Relaxed structures: WMoSe4

One point defect at a time was put into WMoSe4: Se vacancy (next to 3 Mo); W interstitial; H interstitial. The perfect cell has 24 atoms. Its lattice was held, and the atoms relaxed.

A neutral W interstitial in WMoSe4 (P-6m2), 24-atom cell, relaxed in PBE+D3(BJ) (GPAW):
{"group": "P3m1", "cell": {"a": 6.553, "c": 12.741}, "sites": [["Mo", "1a", 0, 0, 0.4937], ["Mo", "3d", 0.0167, 0.5084, 0.498], ["Se", "1b", "1/3", "2/3", 0.3604], ["Se", "1b", "1/3", "2/3", 0.6346], ["Se", "1c", "2/3", "1/3", 0.1321], ["Se", "1c", "2/3", "1/3", 0.8544], ["Se", "3d", 0.1659, 0.3317, 0.8639], ["Se", "3d", 0.1737, 0.3474, 0.1263], ["Se", "3d", 0.331, 0.1655, 0.6257], ["Se", "3d", 0.3472, 0.1736, 0.3645], ["W", "1a", 0, 0, 0.2466], ["W", "1a", 0, 0, 0.9963], ["W", "3d", 0.5086, 0.0173, 0.9928]]}
